Relaxed structures: ZrPt3S3Se5

In ZrPt3S3Se5, every Zr atom was replaced by Ti or Hf. Each began in the structure of ZrPt3S3Se5, and the atoms and the lattice relaxed within its symmetry.

ZrPt3S3Se5 (Pm), relaxed in rev-vdW-DF2 (CP2K):
{"group": "Pm", "cell": {"a": 6.267, "b": 3.694, "c": 11.26, "beta": 91.27}, "sites": [["Pt", "1a", 0.016, 0, 0.0018], ["Pt", "1a", 0.9679, 0, 0.4933], ["Pt", "1b", 0.5069, 0.5, 0.9971], ["S", "1a", 0.3011, 0, 0.3823], ["S", "1a", 0.3378, 0, 0.8904], ["S", "1b", 0.8404, 0.5, 0.3607], ["Se", "1a", 0.6579, 0, 0.6451], ["Se", "1a", 0.678, 0, 0.1175], ["Se", "1b", 0.1373, 0.5, 0.6186], ["Se", "1b", 0.1828, 0.5, 0.1257], ["Se", "1b", 0.8472, 0.5, 0.8787], ["Zr", "1b", 0.5266, 0.5, 0.4889]]}

TiPt3S3Se5 (Pm), relaxed in rVV10 (our DFT code):
{"group": "Pm", "cell": {"a": 6.331, "b": 3.686, "c": 11.012, "beta": 90.78}, "sites": [["Pt", "1a", 0.0085, 0, 0.0006], ["Pt", "1a", 0.9811, 0, 0.4965], ["Pt", "1b", 0.5003, 0.5, 0.9961], ["S", "1a", 0.3214, 0, 0.3863], ["S", "1a", 0.3311, 0, 0.8847], ["S", "1b", 0.8301, 0.5, 0.3657], ["Se", "1a", 0.6545, 0, 0.6386], ["Se", "1a", 0.6709, 0, 0.1201], ["Se", "1b", 0.1572, 0.5, 0.6212], ["Se", "1b", 0.1753, 0.5, 0.1294], ["Se", "1b", 0.8404, 0.5, 0.873], ["Ti", "1b", 0.5291, 0.5, 0.4879]]}

TiPt3S3Se5 (Pm), relaxed in HSE06+D3(BJ) (our DFT code):
{"group": "Pm", "cell": {"a": 6.124, "b": 3.577, "c": 10.604, "beta": 90.66}, "sites": [["Pt", "1a", 0.0078, 0, 0.0019], ["Pt", "1a", 0.9814, 0, 0.4944], ["Pt", "1b", 0.4996, 0.5, 0.9962], ["S", "1a", 0.321, 0, 0.3836], ["S", "1a", 0.3309, 0, 0.8831], ["S", "1b", 0.8319, 0.5, 0.3622], ["Se", "1a", 0.6563, 0, 0.6419], ["Se", "1a", 0.6679, 0, 0.1221], ["Se", "1b", 0.1567, 0.5, 0.6199], ["Se", "1b", 0.1751, 0.5, 0.1308], ["Se", "1b", 0.8413, 0.5, 0.8732], ["Ti", "1b", 0.53, 0.5, 0.4906]]}

TiPt3S3Se5 (Pm), relaxed in rev-vdW-DF2 (CP2K):
{"group": "Pm", "cell": {"a": 6.237, "b": 3.643, "c": 10.994, "beta": 90.77}, "sites": [["Pt", "1a", 0.0104, 0, 0.0013], ["Pt", "1a", 0.9767, 0, 0.4941], ["Pt", "1b", 0.5014, 0.5, 0.9961], ["S", "1a", 0.3197, 0, 0.3865], ["S", "1a", 0.3328, 0, 0.8858], ["S", "1b", 0.8298, 0.5, 0.3641], ["Se", "1a", 0.6529, 0, 0.6395], ["Se", "1a", 0.6714, 0, 0.1211], ["Se", "1b", 0.1554, 0.5, 0.6187], ["Se", "1b", 0.1768, 0.5, 0.1301], ["Se", "1b", 0.8427, 0.5, 0.8734], ["Ti", "1b", 0.53, 0.5, 0.4893]]}

HfPt3S3Se5 (Pm), relaxed in r2SCAN+D3(BJ) (our DFT code):
{"group": "Pm", "cell": {"a": 6.228, "b": 3.658, "c": 11.452, "beta": 91.13}, "sites": [["Hf", "1b", 0.5192, 0.5, 0.4888], ["Pt", "1a", 0.0115, 0, 0.0009], ["Pt", "1a", 0.979, 0, 0.496], ["Pt", "1b", 0.5041, 0.5, 0.998], ["S", "1a", 0.3059, 0, 0.3824], ["S", "1a", 0.3358, 0, 0.8931], ["S", "1b", 0.8426, 0.5, 0.3698], ["Se", "1a", 0.6651, 0, 0.6373], ["Se", "1a", 0.6754, 0, 0.1135], ["Se", "1b", 0.1417, 0.5, 0.6177], ["Se", "1b", 0.1779, 0.5, 0.1203], ["Se", "1b", 0.8419, 0.5, 0.8824]]}

HfPt3S3Se5 (Pm), relaxed in rVV10 (our DFT code):
{"group": "Pm", "cell": {"a": 6.363, "b": 3.732, "c": 11.26, "beta": 91.02}, "sites": [["Hf", "1b", 0.5209, 0.5, 0.4877], ["Pt", "1a", 0.0118, 0, 0.0007], ["Pt", "1a", 0.9784, 0, 0.4968], ["Pt", "1b", 0.5038, 0.5, 0.9968], ["S", "1a", 0.3089, 0, 0.3803], ["S", "1a", 0.3351, 0, 0.8887], ["S", "1b", 0.8403, 0.5, 0.3655], ["Se", "1a", 0.6612, 0, 0.6421], ["Se", "1a", 0.6748, 0, 0.1166], ["Se", "1b", 0.1437, 0.5, 0.6225], ["Se", "1b", 0.1779, 0.5, 0.1247], ["Se", "1b", 0.8432, 0.5, 0.8777]]}

HfPt3S3Se5 (Pm), relaxed in HSE06+D3(BJ) (our DFT code):
{"group": "Pm", "cell": {"a": 6.173, "b": 3.627, "c": 10.838, "beta": 90.99}, "sites": [["Hf", "1b", 0.5212, 0.5, 0.4893], ["Pt", "1a", 0.0112, 0, 0.0017], ["Pt", "1a", 0.9789, 0, 0.4951], ["Pt", "1b", 0.5031, 0.5, 0.997], ["S", "1a", 0.306, 0, 0.3767], ["S", "1a", 0.3349, 0, 0.8876], ["S", "1b", 0.8444, 0.5, 0.3626], ["Se", "1a", 0.6648, 0, 0.6455], ["Se", "1a", 0.6728, 0, 0.1182], ["Se", "1b", 0.1416, 0.5, 0.6225], ["Se", "1b", 0.1778, 0.5, 0.1256], ["Se", "1b", 0.8433, 0.5, 0.8782]]}

HfPt3S3Se5 (Pm), relaxed in rev-vdW-DF2 (CP2K):
{"group": "Pm", "cell": {"a": 6.26, "b": 3.687, "c": 11.245, "beta": 91.08}, "sites": [["Hf", "1b", 0.5232, 0.5, 0.4879], ["Pt", "1a", 0.0131, 0, 0.002], ["Pt", "1a", 0.9747, 0, 0.4936], ["Pt", "1b", 0.5042, 0.5, 0.9978], ["S", "1a", 0.308, 0, 0.3804], ["S", "1a", 0.3362, 0, 0.8905], ["S", "1b", 0.84, 0.5, 0.3633], ["Se", "1a", 0.6596, 0, 0.6415], ["Se", "1a", 0.675, 0, 0.1186], ["Se", "1b", 0.1425, 0.5, 0.6194], ["Se", "1b", 0.179, 0.5, 0.1262], ["Se", "1b", 0.8445, 0.5, 0.8786]]}

TiPt3S3Se5 (Pm), held on the lattice of ZrPt3S3Se5, relaxed in r2SCAN+D3(BJ) (our DFT code):
{"group": "Pm", "cell": {"a": 6.226, "b": 3.666, "c": 11.425, "beta": 91.45}, "sites": [["Pt", "1a", 0.0083, 0, 0.0012], ["Pt", "1a", 0.9824, 0, 0.4953], ["Pt", "1b", 0.5009, 0.5, 0.9985], ["S", "1a", 0.3168, 0, 0.3906], ["S", "1a", 0.3319, 0, 0.8934], ["S", "1b", 0.8317, 0.5, 0.3732], ["Se", "1a", 0.6608, 0, 0.6296], ["Se", "1a", 0.6733, 0, 0.1141], ["Se", "1b", 0.1548, 0.5, 0.6126], ["Se", "1b", 0.1755, 0.5, 0.1213], ["Se", "1b", 0.8376, 0.5, 0.8819], ["Ti", "1b", 0.5262, 0.5, 0.4883]]}

TiPt3S3Se5 (Pm), held on the lattice of ZrPt3S3Se5, relaxed in rVV10 (our DFT code):
{"group": "Pm", "cell": {"a": 6.358, "b": 3.741, "c": 11.226, "beta": 91.29}, "sites": [["Pt", "1a", 0.0088, 0, 0], ["Pt", "1a", 0.9822, 0, 0.4973], ["Pt", "1b", 0.5009, 0.5, 0.9965], ["S", "1a", 0.3196, 0, 0.3889], ["S", "1a", 0.3316, 0, 0.8882], ["S", "1b", 0.8295, 0.5, 0.3705], ["Se", "1a", 0.657, 0, 0.6346], ["Se", "1a", 0.6729, 0, 0.1166], ["Se", "1b", 0.1567, 0.5, 0.6189], ["Se", "1b", 0.1755, 0.5, 0.1253], ["Se", "1b", 0.8391, 0.5, 0.876], ["Ti", "1b", 0.5263, 0.5, 0.4873]]}

TiPt3S3Se5 (Pm), held on the lattice of ZrPt3S3Se5, relaxed in HSE06+D3(BJ) (our DFT code):
{"group": "Pm", "cell": {"a": 6.165, "b": 3.632, "c": 10.819, "beta": 91.34}, "sites": [["Pt", "1a", 0.0082, 0, 0.0013], ["Pt", "1a", 0.9828, 0, 0.4952], ["Pt", "1b", 0.5004, 0.5, 0.997], ["S", "1a", 0.3179, 0, 0.3858], ["S", "1a", 0.3312, 0, 0.8872], ["S", "1b", 0.8313, 0.5, 0.3675], ["Se", "1a", 0.6593, 0, 0.6369], ["Se", "1a", 0.6711, 0, 0.1186], ["Se", "1b", 0.1565, 0.5, 0.6179], ["Se", "1b", 0.1758, 0.5, 0.1267], ["Se", "1b", 0.8392, 0.5, 0.8766], ["Ti", "1b", 0.5263, 0.5, 0.4893]]}

TiPt3S3Se5 (Pm), held on the lattice of ZrPt3S3Se5, relaxed in rev-vdW-DF2 (CP2K):
{"group": "Pm", "cell": {"a": 6.267, "b": 3.695, "c": 11.245, "beta": 91.27}, "sites": [["Pt", "1a", 0.0105, 0, 0.001], ["Pt", "1a", 0.978, 0, 0.4944], ["Pt", "1b", 0.5017, 0.5, 0.9972], ["S", "1a", 0.3178, 0, 0.3891], ["S", "1a", 0.3332, 0, 0.8902], ["S", "1b", 0.8295, 0.5, 0.3688], ["Se", "1a", 0.6556, 0, 0.6347], ["Se", "1a", 0.6734, 0, 0.1176], ["Se", "1b", 0.1549, 0.5, 0.6156], ["Se", "1b", 0.1768, 0.5, 0.1259], ["Se", "1b", 0.841, 0.5, 0.8772], ["Ti", "1b", 0.5278, 0.5, 0.4883]]}
